Relaxed structures: WMoTe4

One point defect at a time was put into WMoTe4: Mo-on-Te antisite (next to 3 W); Mo-on-W antisite. The perfect cell has 24 atoms. Its lattice was held, and the atoms relaxed.

A neutral Mo-on-Te antisite (next to 3 W) in WMoTe4 (P-6m2), 24-atom cell, relaxed in rev-vdW-DF2 (VASP):
{"group": "P3m1", "cell": {"a": 7.07, "c": 14.107}, "sites": [["Mo", "1b", "1/3", "2/3", 0.0016], ["Mo", "1b", "1/3", "2/3", 0.367], ["Mo", "3d", 0.3318, 0.1659, 0.0044], ["Te", "1a", 0, 0, 0.1334], ["Te", "1a", 0, 0, 0.8743], ["Te", "1b", "1/3", "2/3", 0.6422], ["Te", "3d", 0.004, 0.502, 0.1322], ["Te", "3d", 0.3343, 0.1672, 0.3693], ["Te", "3d", 0.338, 0.169, 0.6224], ["Te", "3d", 0.5013, 0.0025, 0.8747], ["W", "1a", 0, 0, 0.4965], ["W", "3d", 0.0455, 0.5227, 0.492]]}

A neutral Mo-on-W antisite in WMoTe4 (P-6m2), 24-atom cell, relaxed in rev-vdW-DF2 (VASP):
{"group": "P-6m2", "cell": {"a": 7.07, "c": 14.107}, "sites": [["Mo", "1b", 0, 0, 0.5], ["Mo", "1c", "1/3", "2/3", 0], ["Mo", "3j", 0.3334, 0.1667, 0], ["Te", "2g", 0, 0, 0.1287], ["Te", "2h", "1/3", "2/3", 0.3711], ["Te", "6n", 0.3327, 0.1664, 0.3708], ["Te", "6n", 0.5, 0, 0.1287], ["W", "3k", 0.5005, 0.001, 0.5]]}
